CsRbLi4BiSb (Pmm2)

CsRbLi4BiSb was derived from CsRbLi4Sb2 (Pmm2) by replacing 50% of the Sb by Bi in an ordered pattern.

Method
Our DFT code relaxed the cell in HSE06, with our DFT code's soft PAW datasets, plane waves to 420 eV, Gaussian smearing of 0.02 eV. That geometry also served for mBJ (VASP). A copy was also relaxed with r2SCAN (our DFT code) and the machine-learned potential SevenNet-l3i5+D3(BJ).

Computing times, on virtual CPUs of a shared AMD EPYC server
Method | k-points | One run
HSE06 (our DFT code) | 5×3×4 | 78 s on 2 CPUs
HSE06 (VASP) | 3×2×3 | not given
r2SCAN (our DFT code) | 5×3×4 | 44 s on 1 CPU
mBJ (VASP) | 5×3×4 | not given
TASK (VASP) | 5×3×4 | not given
sX-LDA (VASP) | 3×2×2 | not given
SevenNet-l3i5+D3(BJ) | n/a | under 1 s on 1 CPU
One run is the wall time to compute the 8-atom cell from scratch, at fixed geometry with those k-points, plus any analysis of its bands, orbitals and charges, which differs between methods. Semilocal runs correct the energies, forces and stresses of HSE06 (VASP) for a coarse k-mesh, and a single run's time leaves them out.

Spin-orbit coupling is left out of the properties listed below, though the crystal holds Bi and Sb.

Structure
The crystal is orthorhombic (Pmm2). Its primitive cell in POSCAR format:
CsRbLi4BiSb
1.0
4.8337 0 0
0 7.5258 0
0 0 6.9508
Li Rb Bi Sb Cs
4 1 1 1 1
Direct
0 0.1846 0.5209
0 0.8154 0.5209
0.5 0.3101 0.6852
0.5 0.6899 0.6852
0.5 0.5 0.2104
0 0.5 0.7544
0.5 0 0.4645
0 0 0.0045

Stability
At 0 K, PBEsol in the program VASP finds no imaginary vibration at the zone centre.

Properties
Property | Method and value
Band gap (eV) | HSE06 gives 0.99, r2SCAN gives 0.88, mBJ gives 1.45
Formation energy (eV/atom) | HSE06 gives −0.614, r2SCAN gives −0.657, SevenNet-l3i5+D3(BJ) gives −0.502
Volume per atom (Å³) | HSE06 gives 31.61, r2SCAN gives 31.81, SevenNet-l3i5+D3(BJ) gives 29.97
Bulk modulus (GPa) | SevenNet-l3i5+D3(BJ) gives 18
Harmonic-mean electron mass (m_e) | r2SCAN gives 0.210, mBJ gives 0.272
Shear modulus (GPa) | SevenNet-l3i5+D3(BJ) gives 9

In HSE06 the gap is direct; the valence edge is mainly Bi p and Sb p. TASK in the program VASP disagrees on the band gap, giving 2.29 eV. All-electron PBEsol in the program FLEUR disagrees on the band gap, giving 0.43 eV.